Relaxed structures: Pb4SSe3

In Pb4SSe3, every Pb atom was replaced by Mg or Zn. Each began in the structure of Pb4SSe3, and the atoms and the lattice relaxed within its symmetry.

Pb4SSe3 (P-6m2), relaxed in LDA (SIESTA):
{"group": "P-6m2", "cell": {"a": 5.071, "c": 12.166}, "sites": [["Pb", "1e", "2/3", "1/3", 0], ["Pb", "1f", "2/3", "1/3", 0.5], ["Pb", "2g", 0, 0, 0.2443], ["S", "1a", 0, 0, 0], ["Se", "1b", 0, 0, 0.5], ["Se", "2i", "2/3", "1/3", 0.2487]]}

Mg4SSe3 (P-6m2), relaxed in r2SCAN (our DFT code):
{"group": "P-6m2", "cell": {"a": 4.454, "c": 11.054}, "sites": [["Mg", "1e", "2/3", "1/3", 0], ["Mg", "1f", "2/3", "1/3", 0.5], ["Mg", "2g", 0, 0, 0.2393], ["S", "1a", 0, 0, 0], ["Se", "1b", 0, 0, 0.5], ["Se", "2i", "2/3", "1/3", 0.2459]]}

Mg4SSe3 (P-6m2), relaxed in PBEsol (VASP):
{"group": "P-6m2", "cell": {"a": 4.453, "c": 10.967}, "sites": [["Mg", "1e", "2/3", "1/3", 0], ["Mg", "1f", "2/3", "1/3", 0.5], ["Mg", "2g", 0, 0, 0.2396], ["S", "1a", 0, 0, 0], ["Se", "1b", 0, 0, 0.5], ["Se", "2i", "2/3", "1/3", 0.2465]]}

Mg4SSe3 (P-6m2), relaxed in SCAN (VASP):
{"group": "P-6m2", "cell": {"a": 4.437, "c": 11.03}, "sites": [["Mg", "1e", "2/3", "1/3", 0], ["Mg", "1f", "2/3", "1/3", 0.5], ["Mg", "2g", 0, 0, 0.239], ["S", "1a", 0, 0, 0], ["Se", "1b", 0, 0, 0.5], ["Se", "2i", "2/3", "1/3", 0.2459]]}

Mg4SSe3 (P-6m2), relaxed in LDA (SIESTA):
{"group": "P-6m2", "cell": {"a": 4.438, "c": 10.962}, "sites": [["Mg", "1e", "2/3", "1/3", 0], ["Mg", "1f", "2/3", "1/3", 0.5], ["Mg", "2g", 0, 0, 0.2399], ["S", "1a", 0, 0, 0], ["Se", "1b", 0, 0, 0.5], ["Se", "2i", "2/3", "1/3", 0.2465]]}

Zn4SSe3 (P-6m2), unstable to distortion according to a learned potential, relaxed in r2SCAN (our DFT code) (doubtful: two programs disagree under PBEsol):
{"group": "P-6m2", "cell": {"a": 4.076, "c": 12.717}, "sites": [["S", "1a", 0, 0, 0], ["Se", "1b", 0, 0, 0.5], ["Se", "2i", "2/3", "1/3", 0.2379], ["Zn", "1e", "2/3", "1/3", 0], ["Zn", "1f", "2/3", "1/3", 0.5], ["Zn", "2g", 0, 0, 0.2076]]}

Zn4SSe3 (P-6m2), unstable to distortion according to a learned potential, relaxed in PBEsol (VASP) (doubtful: two programs disagree under PBEsol):
{"group": "P-6m2", "cell": {"a": 4.083, "c": 12.128}, "sites": [["S", "1a", 0, 0, 0], ["Se", "1b", 0, 0, 0.5], ["Se", "2i", "2/3", "1/3", 0.2437], ["Zn", "1e", "2/3", "1/3", 0], ["Zn", "1f", "2/3", "1/3", 0.5], ["Zn", "2g", 0, 0, 0.2136]]}

Zn4SSe3 (P-6m2), unstable to distortion according to a learned potential, relaxed in SCAN (VASP):
{"group": "P-6m2", "cell": {"a": 4.059, "c": 12.729}, "sites": [["S", "1a", 0, 0, 0], ["Se", "1b", 0, 0, 0.5], ["Se", "2i", "2/3", "1/3", 0.2377], ["Zn", "1e", "2/3", "1/3", 0], ["Zn", "1f", "2/3", "1/3", 0.5], ["Zn", "2g", 0, 0, 0.2052]]}

Zn4SSe3 (P-6m2), unstable to distortion according to a learned potential, relaxed in LDA (SIESTA) (doubtful: it relaxed to a cell whose proportions differ from the given one's by over 8%):
{"group": "P-6m2", "cell": {"a": 4.146, "c": 11.301}, "sites": [["S", "1a", 0, 0, 0], ["Se", "1b", 0, 0, 0.5], ["Se", "2i", "2/3", "1/3", 0.2454], ["Zn", "1e", "2/3", "1/3", 0], ["Zn", "1f", "2/3", "1/3", 0.5], ["Zn", "2g", 0, 0, 0.2314]]}
